Computed properties of MnCo3Te2Se2 (Cmm2)

MnCo3Te2Se2 was built from MnNi3Se4 (P-43m) by replacing 50% of the Se by Te in an ordered pattern, then replacing Ni by Co.

Our DFT code relaxed the cell in PBEsol, with our DFT code's soft PAW datasets, plane waves to 420 eV, Gaussian smearing of 0.1 eV. A copy was also relaxed with the machine-learned potential SevenNet-l3i5 and r2SCAN (our DFT code).

Computing times, on virtual CPUs of a shared AMD EPYC server
Method | k-points | One run
PBEsol (our DFT code) | 7×7×7 | 2.9 min on 1 CPU
r2SCAN (our DFT code) | 7×7×7 | 2 min on 2 CPUs
SevenNet-l3i5 | n/a | under 1 s on 1 CPU
PBEsol+DMFT (w2dynamics) | 6×6×6 | not given
One run is the wall time to compute the 8-atom cell from scratch, at fixed geometry with those k-points, plus any analysis of its bands, orbitals and charges, which differs between methods. DMFT's k-points and times are for primitive cells, which can have fewer atoms, and one run covers its bands and all the iterations of its loop.

The formation energy's elemental references include antiferromagnetic fcc Mn. Bulk MnCo3Te2Se2 was computed with parallel spins. At its relaxed geometry under PBEsol, the lower of two antiparallel starts ends about 35 meV per magnetic atom higher, and no other order was tried.

The crystal is orthorhombic (Cmm2). Its primitive cell in extended XYZ format, in Å:
8
Lattice="5.3121 0 0 0 5.3352 0.097 0 0.097 5.3352" pbc="T T T"
Mn 2.647 2.716 2.716
Co 5.246 2.716 2.716
Co 2.789 0.049 2.668
Co 2.789 2.668 0.049
Te 1.218 1.248 1.248
Te 1.218 4.184 4.184
Se 3.999 4.054 1.378
Se 3.999 1.378 4.054

Method | Formation energy (eV/atom) | Spin moment per atom (μB) | Volume per atom (Å³) | Bulk modulus (GPa)
PBEsol | −0.144 | 0.24 | 18.89 | 61
SevenNet-l3i5 | −0.166 | n/a | 19.40 | 65
r2SCAN | n/a | 1.29 | n/a | n/a

It has no band gap in PBEsol. Local-orbital LDA in the program CP2K has no result, as it failed a test of convergence. The hybrid HSE06 in our DFT code has no result, as its electronic state failed the program's own checks. Dynamical mean-field theory (PBEsol+DMFT in w2dynamics; U = 7.3 eV and J = 0.88 eV on Co d; U = 6 eV and J = 0.76 eV on Mn d; a static U of 3 eV on Se p and 2 eV on Te p) describes the paramagnet at 600 K. Such results depend on U and J, and some true Mott insulators stay metals. The paramagnet is a bad metal, in which d electrons of Mn scatter too strongly to form quasiparticles, so it has no mass enhancement. It has unscreened d moments of up to 2.4 μB.

At 0 K, PBEsol finds no imaginary vibration at the zone centre, though r2SCAN finds it unstable, with imaginary vibration at the zone centre (down to 71i cm⁻¹).